Relaxed structures: Mg3AlPb11S15

A second Al atom was put on Pb sites at different distances from the first, in Al-doped MgPb4S5. All runs used one cell of 30 atoms, in which the atoms and the lattice relaxed.

Mg3AlPb11S15 (Cm), relaxed in PBEsol:
{"group": "Cm", "cell": {"a": 6.985, "b": 11.926, "c": 16.96, "beta": 97.28}, "sites": [["Al", "2a", 0.2045, 0, 0.6059], ["Mg", "2a", 0.4936, 0.5, 0.9987], ["Mg", "4b", 0.0001, 0.3311, 0.9983], ["Pb", "2a", 0.103, 0.5, 0.8066], ["Pb", "2a", 0.2982, 0.5, 0.4017], ["Pb", "2a", 0.3963, 0, 0.188], ["Pb", "4b", 0.1032, 0.1672, 0.8068], ["Pb", "4b", 0.2032, 0.3337, 0.6035], ["Pb", "4b", 0.3013, 0.1671, 0.4014], ["Pb", "4b", 0.3944, 0.3324, 0.1888], ["S", "2a", 0.0973, 0, 0.3034], ["S", "2a", 0.1797, 0.5, 0.077], ["S", "2a", 0.3038, 0, 0.9093], ["S", "2a", 0.4461, 0.5, 0.6953], ["S", "2a", 0.4593, 0, 0.518], ["S", "4b", 0.0335, 0.1427, 0.5179], ["S", "4b", 0.097, 0.3324, 0.2926], ["S", "4b", 0.1919, 0.1657, 0.0768], ["S", "4b", 0.3075, 0.334, 0.9174], ["S", "4b", 0.3769, 0.1447, 0.6946]]}

Mg3Al2Pb10S15 (P1), close pair, relaxed in PBEsol:
30
Lattice="-5.7806 -3.3385 0.0024 -5.7794 3.3364 0.0043 1.9416 -1.1203 -17.4683" pbc="T T T"
S -7.705 0.004 -16.192
S -3.775 -0.045 -16.226
S -0.003 -0.003 -16.197
Pb -7.712 -2.196 -14.2
Pb -3.882 -2.236 -14.202
Pb -5.702 1.068 -14.184
S -1.898 -1.129 -12.471
S -5.768 -1.115 -12.152
S -3.845 2.215 -12.153
Pb -3.774 -0.046 -10.455
Pb -0.049 -0.052 -10.446
Pb -7.687 0.067 -10.44
S -4.207 -2.394 -8.161
S -7.739 -1.837 -8.159
S -5.451 0.92 -8.15
Pb -1.938 -1.107 -6.963
Al -9.646 -1.104 -6.843
Al -5.797 -1.109 -6.844
S -5.553 -3.197 -5.446
S -7.712 -0.269 -5.444
S -4.093 0.14 -5.421
Pb -3.789 -2.192 -3.385
Pb -1.923 1.039 -3.387
Pb -5.841 1.147 -3.391
S -9.611 -1.115 -1.631
S -5.767 -1.131 -1.633
S -1.905 -1.125 -1.422
Mg -3.825 -0.017 -0.059
Mg -7.703 0.001 -0.031
Mg 0 -0.004 -0.035

Mg3Al2Pb10S15 (Cm), far pair, relaxed in PBEsol:
{"group": "Cm", "cell": {"a": 6.844, "b": 11.926, "c": 16.933, "beta": 97.88}, "sites": [["Al", "2a", 0.2041, 0, 0.606], ["Al", "2a", 0.4268, 0, 0.1704], ["Mg", "2a", 0.009, 0, 0.0017], ["Mg", "4b", 0.493, 0.1593, 0.9976], ["Pb", "2a", 0.1084, 0.5, 0.8064], ["Pb", "2a", 0.2891, 0.5, 0.3947], ["Pb", "4b", 0.0975, 0.1689, 0.8067], ["Pb", "4b", 0.1981, 0.3338, 0.5996], ["Pb", "4b", 0.2984, 0.1759, 0.3986], ["Pb", "4b", 0.4053, 0.3339, 0.1931], ["S", "2a", 0.1043, 0, 0.302], ["S", "2a", 0.1717, 0.5, 0.0841], ["S", "2a", 0.2977, 0, 0.91], ["S", "2a", 0.437, 0.5, 0.6994], ["S", "2a", 0.455, 0, 0.5136], ["S", "4b", 0.0342, 0.1407, 0.5192], ["S", "4b", 0.0546, 0.363, 0.2688], ["S", "4b", 0.228, 0.1407, 0.0937], ["S", "4b", 0.3113, 0.3309, 0.9305], ["S", "4b", 0.378, 0.1437, 0.698]]}

MgPb4S5 (Cm), relaxed in PBEsol:
{"group": "Cm", "cell": {"a": 7.048, "b": 12.191, "c": 16.973, "beta": 97.99}, "sites": [["Mg", "2a", 0, 0, 0.0001], ["Mg", "4b", 0.5, 0.1667, 0], ["Pb", "2a", 0.1043, 0.5, 0.8126], ["Pb", "2a", 0.2018, 0, 0.6043], ["Pb", "2a", 0.298, 0.5, 0.3957], ["Pb", "2a", 0.3956, 0, 0.1874], ["Pb", "4b", 0.1043, 0.1667, 0.8127], ["Pb", "4b", 0.2018, 0.3333, 0.6043], ["Pb", "4b", 0.298, 0.1667, 0.3957], ["Pb", "4b", 0.3956, 0.3333, 0.1874], ["S", "2a", 0.0001, 0.5, 0.5], ["S", "2a", 0.0972, 0, 0.2914], ["S", "2a", 0.1926, 0.5, 0.08], ["S", "2a", 0.3076, 0, 0.9199], ["S", "2a", 0.4029, 0.5, 0.7085], ["S", "4b", 0, "1/6", 0.5], ["S", "4b", 0.0972, 0.3333, 0.2914], ["S", "4b", 0.1925, 0.1667, 0.08], ["S", "4b", 0.3076, 0.3333, 0.9199], ["S", "4b", 0.4029, 0.1667, 0.7085]]}
